Relaxed structures from a DFT study of Cl on O's site in MgAl2O4 (Fd-3m)

They can include metastable forms and reference structures, such as a clean host or a free molecule. Learned potentials proposed many of the starting structures, and made any amorphous part.

A periodic cell (Al24ClMg12O47, charge +1), relaxed in r2SCAN:
84
Lattice="-8.0847 -4.0424 4.0424 -4.0424 4.0424 8.0847 -4.0424 8.0847 -4.0424" pbc="T T T"
Al -4.048 6.048 -1.999
Al -6.069 8.08 -1.982
O -5.951 6.159 -1.902
O -9.956 3.899 -0.133
O -4.129 6.168 -0.099
O -5.937 7.97 -0.084
Al -2.039 2.058 -0.007
Al -8.057 4.045 0.014
Al -6.023 6.059 -0.005
O -3.912 1.898 0.128
O -6.141 4.16 0.128
O -7.921 5.965 0.128
Mg -11.611 4.575 0.513
Mg -7.048 1.02 1.024
Mg -7.064 9.092 1.013
O -3.911 0.102 1.927
O -10.23 1.915 1.894
O -2.113 1.912 1.925
O -7.918 4.167 1.927
Cl -10.242 5.928 1.885
O -6.089 5.964 1.928
Al -4.013 2.019 2.045
Al -6.012 4.038 2.023
Al -7.911 6.069 2.022
O -8.21 -0.087 2.105
O -5.923 2.141 2.125
O -4.118 3.925 2.148
O -8.24 7.959 2.11
O -12.257 3.899 2.168
Mg -9.121 3.069 3.004
Mg -5.046 -1.015 3.063
Mg -5.007 7.089 3.068
O -8.235 -1.861 3.89
O -10.019 -0.087 3.915
O -5.933 3.95 3.939
O -8.229 6.176 3.895
O -10.015 7.958 3.884
Al -8.104 0.032 4.021
Al -6.082 2.051 4.002
O -4.152 2.138 3.96
Al -8.097 8.105 4.027
O -6.184 0.152 4.133
O -7.998 1.943 4.126
Al -12.111 4.045 4.068
Al -4.021 4.04 4.06
O -6.204 8.197 4.125
O -7.988 10.056 4.136
O -10.198 4.166 4.207
O -11.996 5.965 4.204
Al -10.102 6.069 4.212
Mg -7.087 5.058 5.037
Mg -11.101 1.02 5.077
Mg -11.112 9.092 5.06
O -7.992 0.153 5.939
O -6.216 1.957 5.909
O -8 8.197 5.92
Al -6.092 0.144 6.034
Al -8.123 2.051 6.043
O -11.996 4.16 5.984
O -3.913 4.169 6.034
O -10.197 5.964 6.034
Al -6.075 8.094 6.05
Al -10.101 4.037 6.114
Al -12.129 6.059 6.102
O -5.977 6.191 6.147
Al -14.106 8.08 6.055
O -9.999 2.141 6.2
O -8.185 3.95 6.192
O -14.027 6.159 6.173
O -12.208 7.97 6.188
Mg -5.122 2.999 7.002
Mg -9.062 -1.015 7.078
Mg -9.056 7.088 7.117
O -8.164 2.137 7.972
O -9.977 3.926 8.007
O -12.223 6.168 7.996
Al -10.079 2.02 8.111
Al -8.065 4.039 8.103
Al -14.123 6.049 8.076
O -10.198 0.102 8.213
O -11.997 1.898 8.213
O -6.091 4.168 8.211
O -10.2 1.912 10.012
Al -12.132 2.058 10.086

A periodic cell (Al24ClMg12O47, charge -1), relaxed in r2SCAN:
84
Lattice="-8.0847 -4.0424 4.0424 -4.0424 4.0424 8.0847 -4.0424 8.0847 -4.0424" pbc="T T T"
Al -3.972 6.118 -2.02
O -5.894 6.166 -1.957
Al -6.051 8.065 -1.986
O -9.846 3.997 -0.163
O -4.081 6.157 -0.15
Al -5.945 6 -0.079
O -5.96 7.932 -0.073
Al -2.03 2.004 -0.02
Al -7.995 4.034 -0.046
O -6.079 4.067 0.032
O -7.811 5.901 0.006
O -3.911 1.87 0.105
Mg -11.563 4.498 0.545
Mg -7.071 1.004 1.017
Mg -7.14 8.964 1.166
O -5.858 5.782 1.8
O -3.911 0.066 1.922
O -2.112 1.88 1.907
O -7.835 4.16 1.885
Cl -10.169 5.973 1.891
Al -7.701 6.07 1.924
Al -10.101 0.033 2.002
O -10.133 1.92 1.954
Al -5.943 3.959 1.951
O -8.186 -0.127 2.123
Al -3.996 1.965 2.053
O -5.914 2.088 2.122
O -4.059 3.839 2.135
O -12.269 3.999 2.251
O -8.514 9.027 2.526
Mg -9.086 3.147 3.002
Mg -5.102 7.059 3.036
Mg -5.042 -1.039 3.105
O -8.226 -1.915 3.891
O -10.024 -0.131 3.912
O -5.914 3.933 3.885
O -10.1 7.859 3.92
Al -8.02 7.895 3.867
Al -8.101 0.002 4.032
Al -6.096 2.054 4.009
O -4.141 2.09 3.96
Al -4.008 3.998 4.049
O -8.046 1.915 4.072
Al -12.146 4.046 4.085
O -8.284 6.074 4.149
O -6.162 0.172 4.197
O -10.237 4.139 4.226
O -12.028 5.934 4.224
Al -10.125 6.029 4.238
O -6.162 8.268 4.151
O -7.783 10.576 4.33
Mg -11.095 9.093 5.049
Mg -11.12 0.992 5.056
Mg -7.044 4.948 5.099
O -7.974 8.27 5.824
O -8.025 0.167 5.941
O -6.409 2.138 5.861
Al -8.203 2.07 6.01
O -12.043 4.134 5.999
O -3.912 4.154 5.987
Al -14.089 8.075 6.048
Al -6.117 0.301 6.134
Al -10.158 4.033 6.13
O -10.264 5.925 6.068
Al -12.155 6.048 6.101
O -5.974 6.184 6.139
O -12.185 7.95 6.132
O -10.05 2.128 6.197
O -8.276 3.951 6.201
O -14.019 6.177 6.186
Mg -5.008 2.828 6.979
Mg -8.985 7.045 6.98
Mg -9.059 -1.052 7.079
O -8.202 2.117 7.971
O -10.005 3.901 8.02
O -12.212 6.175 7.996
Al -10.107 2.01 8.111
Al -8.069 4.009 8.094
Al -14.101 6.128 8.109
O -10.193 0.098 8.199
O -12.02 1.889 8.196
O -6.116 4.121 8.171
O -10.202 1.913 10.003
Al -12.135 2.022 10.082

A periodic cell (Al24ClMg12O47, atomic moments summing to 0.5 μB), relaxed in r2SCAN:
84
Lattice="-8.0847 -4.0424 4.0424 -4.0424 4.0424 8.0847 -4.0424 8.0847 -4.0424" pbc="T T T"
Al -3.988 6.083 -1.962
Al -6.042 8.056 -1.986
O -5.903 6.154 -1.905
O -9.913 3.92 -0.132
O -4.091 6.166 -0.096
O -5.925 7.953 -0.084
Al -2.016 2.009 -0.02
Al -8.023 4.019 -0.015
O -7.86 5.885 0.039
Al -5.985 6.031 -0.019
O -3.889 1.862 0.118
O -6.098 4.105 0.095
Mg -11.656 4.456 0.47
Mg -7.052 1.001 1.028
Mg -7.086 9.021 1.066
O -3.894 0.065 1.919
O -10.162 1.893 1.941
O -2.099 1.876 1.913
O -7.875 4.143 1.907
O -5.963 5.849 1.888
Cl -10.202 5.995 1.867
Al -3.992 1.977 2.049
Al -5.962 3.985 1.987
Al -7.803 6.022 1.977
O -8.194 -0.123 2.105
O -5.908 2.105 2.12
O -4.075 3.872 2.135
O -12.23 3.936 2.212
O -8.456 8.772 2.372
Mg -9.11 3.104 2.998
Mg -5.039 -1.028 3.104
Mg -5.039 7.079 3.055
O -8.221 -1.907 3.885
O -10.015 -0.13 3.915
O -5.923 3.94 3.905
O -8.214 6.219 3.879
Al -8.102 0.006 4.021
Al -6.099 2.053 4
O -4.14 2.116 3.952
Al -4.008 4.012 4.047
O -10.08 7.943 3.956
Al -8.107 8.151 4.03
O -8.041 1.921 4.082
Al -12.111 4.055 4.073
O -6.199 8.227 4.137
O -6.188 0.171 4.159
O -10.192 4.183 4.206
O -12.004 5.955 4.208
Al -10.107 6.084 4.202
O -7.883 10.268 4.295
Mg -7.079 5.038 5.024
Mg -11.091 0.993 5.069
Mg -11.129 9.123 5.09
O -8.024 0.167 5.936
O -6.375 2.081 5.867
O -7.978 8.221 5.917
Al -8.182 2.077 6.009
O -3.899 4.141 6.027
O -12.004 4.156 5.989
O -10.205 5.959 6.029
Al -6.132 0.258 6.089
Al -10.119 4.053 6.116
Al -12.133 6.056 6.093
O -5.973 6.176 6.134
Al -14.092 8.068 6.054
O -10.029 2.148 6.193
O -8.232 3.976 6.178
O -14.013 6.162 6.18
O -12.2 7.951 6.168
Mg -5.01 2.792 6.933
Mg -9.06 -1.037 7.073
Mg -9.017 7.055 7.082
O -8.187 2.133 7.963
O -9.984 3.919 8.007
O -12.205 6.156 7.992
Al -10.089 2.017 8.111
Al -8.049 4.014 8.088
Al -14.095 6.072 8.102
O -10.191 0.098 8.205
O -12.004 1.883 8.209
O -6.051 4.112 8.185
O -10.192 1.906 10.01
Al -12.126 2.026 10.087
Al -14.14 4.044 10.095

A periodic cell (Al52ClMg26O103, charge +1), relaxed in r2SCAN:
182
Lattice="12.1271 4.0424 0 4.0424 0 12.1271 0 -12.1271 4.0424" pbc="T T T"
Mg 9.085 1.007 1.004
O 1.901 -2.115 1.895
O 9.988 -2.115 1.898
O 4.194 0.12 1.902
O 12.221 0.126 1.884
Al 2.016 -4.02 2.004
Al 8.082 -2.019 2.017
Al 6.093 -0.02 2.006
Al 12.105 2.006 2.042
O 3.923 -4.138 2.118
O 6.175 -1.911 2.123
O 7.98 -0.112 2.128
O 10.189 2.122 2.139
Mg 7.065 -5.044 3.022
Mg 3.019 -0.98 3.017
Mg 11.096 -0.988 3.017
O 6.177 -8.195 3.924
O 3.914 -5.934 3.925
O 11.973 -5.908 3.887
O 2.119 -4.123 3.912
O 10.201 -4.122 3.92
O 7.965 -1.904 3.928
O 6.169 -0.099 3.92
O 12.003 2.129 3.946
Al 8.09 -8.081 4.02
Al 2.002 -6.014 4.007
Al 10.079 -6.021 4.022
Al 4.035 -4.021 4.027
Al 12.112 -4.008 4.025
Al 6.057 -2.012 4.035
Al 8.076 0.003 4.043
O 4.197 -10.206 4.147
O 10.065 -7.961 4.144
O 1.906 -7.917 4.145
O 8.196 -6.177 4.133
O 5.946 -3.923 4.141
O 4.144 -2.109 4.142
O 12.223 -2.097 4.137
Al 10.089 2.021 4.053
O 1.908 0.117 4.198
O 9.981 0.116 4.155
O 8.183 1.915 4.157
Mg 0.51 -11.603 4.55
Mg 5.04 -7.069 5.026
Mg 9.077 -3.021 5.05
Mg 5.041 1.004 5.047
Mg 13.129 1.014 5.057
Cl 1.881 -10.234 5.922
O 6.024 -10.209 5.942
O 8.202 -7.972 5.925
O 9.994 -6.167 5.942
O 1.899 -6.093 5.941
O 4.149 -3.916 5.939
O 12.232 -3.879 5.944
O 5.948 -2.124 5.948
Al 4.209 -10.107 6.047
Al 2.004 -7.907 6.046
Al 6.057 -4.039 6.048
Al 12.087 -1.98 6.045
O 8.174 0.117 5.954
O 9.973 1.916 5.959
O 3.891 -8.222 6.145
Al 10.081 -8.087 6.086
Al 8.08 -6.059 6.05
Al 4.042 -2.012 6.057
Al 10.081 0.009 6.064
Al 14.134 4.022 6.099
O 11.972 -8.228 6.202
O 6.162 -5.961 6.155
O 7.965 -4.158 6.16
O 2.127 -1.916 6.177
O 10.194 -1.901 6.163
O 3.921 -0.103 6.183
O 11.992 -0.095 6.165
Mg 7.107 -9.074 7.079
Mg 11.136 -5.056 7.06
Mg 3.041 -5.013 7.072
Mg 7.066 -1.011 7.072
O 3.891 -10.009 7.934
O 2.104 -8.225 7.932
O 10.197 -8.192 7.989
O 7.961 -5.967 7.958
O 6.162 -4.163 7.957
O 3.923 -1.911 7.983
O 12.005 -1.909 7.957
O 10.197 -0.113 7.968
Al 4.029 -8.082 8.073
Al 12.113 -8.088 8.105
Al 6.053 -6.067 8.065
Al 8.08 -4.051 8.071
Al 10.094 -2.027 8.071
Al 4.035 -0.007 8.094
Al 12.103 -0.001 8.072
Al 14.13 2.004 8.068
O 5.928 -7.986 8.173
O 4.13 -6.184 8.171
O 12.235 -6.168 8.24
O 9.993 -3.944 8.179
O 8.187 -2.142 8.181
O 5.938 0.107 8.198
O 14.017 0.102 8.178
O 12.217 1.908 8.175
Al 2.007 -10.11 8.253
Mg 9.078 -7.068 9.102
Mg 5.058 -3.038 9.079
Mg 13.114 -3.032 9.082
Mg 9.091 1.021 9.079
O 4.126 -7.982 9.973
O 12.228 -7.975 10.02
O 5.933 -6.177 9.977
O 8.186 -3.944 9.98
O 9.992 -2.143 9.979
O 12.215 0.1 9.978
O 13.998 1.878 9.955
Al 8.065 -10.101 10.105
Al 6.046 -8.086 10.098
O 14.032 -6.172 10.07
Al 4.027 -6.059 10.092
Al 12.09 -6.068 10.14
Al 10.095 -4.047 10.095
Al 8.09 -2.031 10.088
Al 6.093 -0.006 10.078
Al 14.122 -0.017 10.083
O 4.153 0.119 10.066
Al 12.107 2.015 10.075
O 6.148 -9.992 10.211
O 7.95 -8.19 10.211
O 10.195 -5.954 10.223
O 12.01 -4.156 10.214
O 3.916 -4.141 10.197
O 6.184 -1.923 10.19
O 14.246 -1.915 10.198
O 7.992 -0.112 10.198
O 10.214 2.139 10.197
Mg 15.076 2.963 11.032
Mg 11.089 -9.093 11.119
Mg 7.059 -5.055 11.101
Mg 11.107 -1.023 11.098
Mg 3.04 -9.075 11.153
O 7.956 -9.989 12.014
O 6.147 -8.191 12.009
O 14.254 -8.208 12.042
O 3.92 -5.944 11.997
O 11.994 -5.946 12.027
O 10.204 -4.148 12.01
O 7.991 -1.915 12.002
O 6.205 -0.143 11.97
O 14.251 -0.095 11.996
O 12.038 2.139 11.991
Al 6.055 -10.101 12.127
Al 8.064 -8.078 12.127
Al 10.083 -6.055 12.131
Al 4.028 -4.029 12.105
Al 12.112 -4.031 12.124
Al 6.089 -2.036 12.103
Al 14.136 -2.011 12.117
Al 8.105 -0.002 12.11
Al 10.138 2.019 12.092
O 4.142 -10.228 12.247
O 9.975 -7.968 12.238
O 8.173 -6.168 12.235
O 5.934 -3.918 12.214
O 14.026 -3.916 12.231
O 4.147 -2.055 12.227
O 12.23 -2.123 12.228
O 10.018 0.115 12.225
Mg 13.123 -7.062 13.127
Mg 5.046 -7.049 13.125
Mg 9.098 -3.029 13.134
O 5.949 -10.212 14.038
O 8.175 -7.969 14.042
O 9.98 -6.168 14.039
O 12.227 -3.922 14.033
Al 4.027 -10.067 14.125
Al 10.093 -8.076 14.141
Al 8.071 -6.053 14.143
Al 14.135 -4.021 14.135
O 3.923 -8.165 14.24
O 12.021 -8.194 14.247
O 6.16 -5.925 14.239
O 14.238 -5.93 14.232
Mg 7.061 -9.095 15.177

A periodic cell (Al24ClMg12O47, charge +1), relaxed in HSE06:
84
Lattice="-8.0847 -4.0424 4.0424 -4.0424 4.0424 8.0847 -4.0424 8.0847 -4.0424" pbc="T T T"
Al -4.05 6.049 -2
Al -6.071 8.079 -1.983
O -5.952 6.159 -1.903
O -9.962 3.896 -0.137
O -4.13 6.167 -0.101
O -5.936 7.968 -0.085
Al -2.039 2.057 -0.007
Al -8.061 4.043 0.014
Al -6.022 6.057 -0.008
O -3.91 1.9 0.127
O -6.145 4.159 0.127
O -7.917 5.963 0.129
Mg -11.609 4.58 0.516
Mg -7.049 1.02 1.023
Mg -7.063 9.093 1.01
O -3.911 0.103 1.926
O -10.232 1.911 1.893
O -2.115 1.912 1.924
O -7.915 4.166 1.926
Cl -10.23 5.941 1.894
O -6.09 5.963 1.926
Al -4.013 2.02 2.043
Al -6.011 4.035 2.021
Al -7.902 6.066 2.021
O -8.209 -0.089 2.107
O -5.923 2.141 2.128
O -4.12 3.926 2.146
O -8.237 7.956 2.111
O -12.262 3.897 2.162
Mg -9.12 3.067 3.004
Mg -5.047 -1.015 3.064
Mg -5.007 7.089 3.067
O -8.239 -1.864 3.886
O -10.018 -0.089 3.915
O -5.932 3.949 3.937
O -8.231 6.174 3.893
O -10.013 7.956 3.887
Al -8.103 0.03 4.022
Al -6.08 2.053 4.003
O -4.151 2.14 3.958
Al -8.095 8.103 4.029
O -6.184 0.158 4.138
O -7.995 1.941 4.129
Al -12.11 4.043 4.064
Al -4.021 4.041 4.055
O -6.203 8.198 4.127
O -7.989 10.054 4.136
O -10.198 4.166 4.208
O -11.996 5.963 4.207
Al -10.104 6.066 4.223
Mg -7.085 5.057 5.04
Mg -11.101 1.021 5.075
Mg -11.115 9.093 5.061
O -7.987 0.157 5.941
O -6.213 1.96 5.912
O -7.997 8.199 5.921
Al -6.089 0.156 6.036
Al -8.122 2.053 6.045
O -11.999 4.159 5.981
O -3.913 4.168 6.03
O -10.198 5.964 6.035
Al -10.105 4.037 6.112
Al -12.131 6.057 6.102
O -5.976 6.193 6.149
Al -14.108 8.079 6.054
Al -6.073 8.093 6.051
O -9.997 2.142 6.202
O -8.188 3.949 6.193
O -14.027 6.159 6.173
O -12.21 7.968 6.188
Mg -5.12 3.004 7.005
Mg -9.062 -1.015 7.077
Mg -9.057 7.09 7.118
O -8.168 2.141 7.973
O -9.978 3.925 8.004
O -12.225 6.167 7.994
Al -10.082 2.02 8.112
Al -8.069 4.042 8.104
Al -14.125 6.049 8.075
O -10.199 0.103 8.214
O -11.998 1.899 8.214
O -6.094 4.168 8.212
O -10.2 1.912 10.01
Al -12.131 2.057 10.086

A periodic cell (Al24ClMg12O47, charge -1), relaxed in HSE06:
84
Lattice="-8.0847 -4.0424 4.0424 -4.0424 4.0424 8.0847 -4.0424 8.0847 -4.0424" pbc="T T T"
Al -3.972 6.117 -2.023
O -5.893 6.166 -1.958
Al -6.051 8.065 -1.988
O -9.842 3.995 -0.165
O -4.081 6.156 -0.153
Al -5.944 6.002 -0.081
O -5.957 7.932 -0.077
Al -2.028 2.002 -0.022
Al -7.99 4.035 -0.046
O -6.077 4.069 0.033
O -7.811 5.899 0.006
O -3.91 1.868 0.107
Mg -11.561 4.499 0.545
Mg -7.07 1.004 1.018
Mg -7.141 8.955 1.167
O -5.861 5.782 1.8
O -3.911 0.067 1.921
O -2.111 1.88 1.907
O -7.835 4.173 1.884
Cl -10.177 5.972 1.883
Al -7.703 6.083 1.918
Al -10.101 0.031 2.003
O -10.13 1.919 1.953
Al -5.944 3.961 1.952
O -8.185 -0.126 2.124
Al -3.993 1.964 2.056
O -5.912 2.091 2.121
O -4.061 3.838 2.137
O -12.27 3.996 2.251
O -8.517 9.023 2.532
Mg -9.085 3.151 3.001
Mg -5.101 7.059 3.035
Mg -5.042 -1.037 3.107
O -8.227 -1.914 3.89
O -10.022 -0.132 3.913
O -5.913 3.932 3.887
O -10.104 7.858 3.917
Al -8.023 7.892 3.872
Al -8.101 0.005 4.032
Al -6.096 2.054 4.007
O -4.142 2.092 3.962
O -8.045 1.917 4.073
Al -12.147 4.047 4.085
Al -4.007 3.997 4.052
O -6.164 0.175 4.198
O -10.238 4.138 4.228
O -12.03 5.932 4.225
Al -10.127 6.028 4.238
O -8.288 6.077 4.153
O -6.164 8.267 4.151
O -7.783 10.575 4.328
Mg -11.121 0.991 5.057
Mg -7.045 4.951 5.098
Mg -11.096 9.092 5.051
O -7.972 8.269 5.827
O -8.023 0.169 5.939
O -6.41 2.131 5.863
Al -8.205 2.07 6.011
O -12.041 4.133 5.999
O -3.91 4.155 5.986
Al -14.09 8.074 6.047
Al -6.117 0.298 6.132
Al -10.158 4.032 6.13
O -10.265 5.925 6.067
Al -12.158 6.046 6.1
O -5.972 6.185 6.138
O -12.187 7.948 6.134
O -10.05 2.128 6.198
O -8.277 3.95 6.202
O -14.021 6.176 6.186
Mg -5.008 2.83 6.977
Mg -8.985 7.045 6.983
Mg -9.057 -1.052 7.078
O -8.201 2.118 7.971
O -10.003 3.901 8.019
O -12.213 6.176 7.995
Al -10.105 2.01 8.113
Al -8.067 4.008 8.095
Al -14.103 6.128 8.107
O -10.192 0.098 8.199
O -12.018 1.888 8.198
O -6.117 4.122 8.173
O -10.201 1.913 10.005
Al -12.134 2.021 10.083

A periodic cell (Al24ClMg12O47, net moment 1 μB), relaxed in HSE06:
84
Lattice="-8.0847 -4.0424 4.0424 -4.0424 4.0424 8.0847 -4.0424 8.0847 -4.0424" pbc="T T T"
Al -4.049 6.05 -2
Al -6.07 8.08 -1.983
O -5.951 6.161 -1.897
O -9.954 3.9 -0.136
O -4.13 6.168 -0.1
O -5.938 7.97 -0.085
Al -2.038 2.056 -0.007
Al -8.057 4.043 0.01
Al -6.023 6.059 -0.006
O -3.912 1.9 0.129
O -6.143 4.158 0.127
O -7.918 5.961 0.13
Mg -11.613 4.573 0.512
Mg -7.051 1.018 1.021
Mg -7.067 9.096 1.014
O -3.912 0.104 1.925
O -10.228 1.913 1.896
O -2.116 1.913 1.924
O -7.916 4.165 1.923
Cl -10.235 5.935 1.89
O -6.084 5.959 1.923
Al -4.014 2.02 2.042
Al -6.012 4.035 2.02
Al -7.897 6.065 2.021
O -8.208 -0.088 2.109
O -5.927 2.141 2.127
O -4.121 3.925 2.146
O -8.24 7.95 2.11
O -12.261 3.901 2.17
Mg -9.118 3.069 3.006
Mg -5.045 -1.015 3.064
Mg -5.01 7.089 3.068
O -8.235 -1.861 3.889
O -10.016 -0.088 3.916
O -5.934 3.949 3.931
O -8.233 6.17 3.892
O -10.015 7.949 3.884
Al -8.102 0.03 4.022
Al -6.08 2.052 4.003
O -4.153 2.139 3.952
Al -8.096 8.102 4.029
O -6.186 0.156 4.137
O -7.997 1.94 4.127
Al -12.114 4.043 4.067
Al -4.023 4.041 4.056
O -6.201 8.199 4.131
O -7.982 10.053 4.142
O -10.201 4.165 4.208
O -11.995 5.961 4.206
Al -10.104 6.065 4.228
Mg -7.083 5.057 5.042
Mg -11.103 1.019 5.074
Mg -11.111 9.096 5.057
O -7.988 0.155 5.938
O -6.218 1.967 5.907
O -7.994 8.199 5.923
Al -6.088 0.163 6.037
Al -8.122 2.052 6.044
O -11.998 4.158 5.982
O -3.911 4.17 6.026
O -10.202 5.959 6.041
Al -10.105 4.035 6.112
Al -12.13 6.059 6.102
Al -14.108 8.08 6.054
Al -6.072 8.095 6.053
O -9.998 2.141 6.198
O -8.193 3.949 6.191
O -14.021 6.161 6.173
O -5.973 6.194 6.151
O -12.209 7.97 6.186
Mg -5.118 3 7.007
Mg -9.061 -1.015 7.08
Mg -9.056 7.089 7.115
O -8.173 2.14 7.971
O -9.978 3.925 8.003
O -12.225 6.168 7.994
Al -10.083 2.019 8.111
Al -8.069 4.041 8.102
Al -14.125 6.05 8.076
O -10.2 0.104 8.212
O -11.996 1.9 8.213
O -6.099 4.17 8.214
O -10.2 1.913 10.009
Al -12.131 2.056 10.087

A periodic cell (Al24ClMg12O47, net moment 1 μB), relaxed in HSE06:
84
Lattice="-8.0847 -4.0424 4.0424 -4.0424 4.0424 8.0847 -4.0424 8.0847 -4.0424" pbc="T T T"
Al -3.987 6.085 -1.963
Al -6.041 8.057 -1.993
O -5.902 6.155 -1.909
O -9.911 3.922 -0.132
O -4.089 6.168 -0.097
O -5.923 7.949 -0.09
Al -2.017 2 -0.02
Al -8.022 4.022 -0.016
O -7.855 5.888 0.049
Al -5.979 6.028 -0.029
O -3.89 1.862 0.118
O -6.098 4.103 0.096
Mg -11.649 4.465 0.476
Mg -7.052 1 1.028
Mg -7.086 9.02 1.065
O -3.894 0.065 1.92
O -10.16 1.894 1.94
O -2.096 1.878 1.912
O -7.872 4.143 1.906
O -5.979 5.848 1.884
Cl -10.203 5.994 1.858
Al -5.959 3.981 1.985
Al -7.816 6.013 1.985
O -8.194 -0.126 2.11
Al -3.986 1.975 2.05
O -5.903 2.105 2.118
O -4.075 3.869 2.137
O -12.231 3.939 2.214
O -8.459 8.764 2.372
Mg -9.11 3.106 2.998
Mg -5.038 -1.029 3.106
Mg -5.043 7.08 3.052
O -8.222 -1.901 3.883
O -10.01 -0.136 3.914
O -4.143 2.118 3.95
O -5.921 3.94 3.904
O -8.212 6.222 3.886
Al -8.099 0.012 4.025
Al -6.1 2.055 3.996
Al -4.006 4.011 4.049
O -10.079 7.94 3.958
Al -8.107 8.153 4.033
O -8.039 1.924 4.08
Al -12.11 4.057 4.074
O -6.2 8.23 4.134
O -6.184 0.176 4.162
O -10.192 4.183 4.208
O -12.003 5.954 4.208
Al -10.108 6.082 4.202
O -7.878 10.272 4.299
Mg -7.077 5.036 5.03
Mg -11.09 0.99 5.067
Mg -11.131 9.123 5.09
O -8.024 0.167 5.939
O -6.379 2.078 5.866
O -7.978 8.223 5.916
Al -8.186 2.075 6.006
O -3.9 4.139 6.025
O -12.004 4.155 5.988
O -10.205 5.959 6.027
Al -6.136 0.259 6.092
Al -10.122 4.052 6.117
Al -12.136 6.053 6.092
O -5.971 6.179 6.135
Al -14.095 8.067 6.055
O -10.031 2.148 6.196
O -8.236 3.973 6.179
O -14.012 6.162 6.18
O -12.203 7.949 6.169
Mg -5.007 2.787 6.933
Mg -9.061 -1.037 7.076
Mg -9.016 7.056 7.08
O -8.19 2.136 7.961
O -9.981 3.919 8.007
O -12.203 6.16 7.992
Al -10.091 2.019 8.115
Al -8.047 4.016 8.09
Al -14.096 6.075 8.1
O -10.191 0.101 8.207
O -12.006 1.883 8.208
O -6.052 4.107 8.179
O -10.192 1.906 10.012
Al -12.126 2.022 10.086
Al -14.141 4.046 10.093

A periodic cell (Al24ClMg12O47, charge +1), relaxed in DD-RSH-CAM:
84
Lattice="-8.0847 -4.0424 4.0424 -4.0424 4.0424 8.0847 -4.0424 8.0847 -4.0424" pbc="T T T"
Al -4.052 6.047 -2.006
Al -6.071 8.077 -1.99
O -5.95 6.159 -1.898
O -9.967 3.887 -0.148
O -4.137 6.17 -0.109
O -5.934 7.964 -0.095
Al -2.039 2.054 -0.01
Al -8.062 4.043 0.011
Al -6.023 6.055 -0.012
O -3.907 1.896 0.127
O -6.145 4.159 0.128
O -7.912 5.959 0.134
Mg -11.586 4.603 0.539
Mg -7.054 1.021 1.023
Mg -7.059 9.096 1.004
O -3.907 0.108 1.918
O -10.233 1.909 1.891
O -2.118 1.91 1.921
O -7.911 4.17 1.919
Cl -10.23 5.943 1.894
O -6.099 5.958 1.922
Al -4.011 2.021 2.04
Al -6.013 4.031 2.017
Al -7.896 6.064 2.021
O -8.209 -0.095 2.115
O -5.919 2.142 2.13
O -4.126 3.923 2.145
O -8.232 7.958 2.117
O -12.272 3.887 2.157
Mg -9.115 3.067 3.01
Mg -5.046 -1.014 3.063
Mg -5.009 7.088 3.064
O -8.246 -1.869 3.878
O -10.009 -0.095 3.915
O -4.152 2.146 3.95
O -5.929 3.944 3.929
O -8.228 6.174 3.896
O -10.007 7.958 3.893
Al -8.098 0.03 4.026
Al -6.077 2.054 4.002
Al -4.023 4.042 4.05
Al -8.092 8.098 4.032
O -6.182 0.166 4.148
O -7.988 1.94 4.137
Al -12.114 4.042 4.063
O -6.204 8.202 4.133
O -7.987 10.046 4.138
O -10.206 4.17 4.215
O -11.99 5.958 4.214
Al -10.103 6.065 4.229
Mg -7.079 5.052 5.045
Mg -11.102 1.02 5.07
Mg -11.12 9.096 5.066
O -7.977 0.166 5.943
O -6.208 1.959 5.917
O -7.992 8.202 5.92
Al -6.083 0.168 6.041
Al -8.123 2.054 6.048
O -11.996 4.159 5.979
O -3.913 4.172 6.024
O -10.203 5.957 6.026
Al -10.107 4.03 6.112
Al -12.137 6.055 6.102
O -5.975 6.201 6.15
Al -14.114 8.077 6.053
Al -6.071 8.096 6.054
O -9.995 2.141 6.205
O -8.195 3.944 6.195
O -14.023 6.159 6.174
O -12.22 7.964 6.191
Mg -5.113 3.011 7.011
Mg -9.061 -1.014 7.079
Mg -9.061 7.087 7.115
O -8.174 2.145 7.973
O -9.98 3.924 7.999
O -12.233 6.171 7.988
Al -10.084 2.022 8.114
Al -8.075 4.042 8.102
Al -14.13 6.048 8.073
O -10.206 0.109 8.218
O -11.997 1.897 8.218
O -6.101 4.172 8.211
O -10.204 1.91 10.006
Al -12.135 2.054 10.086
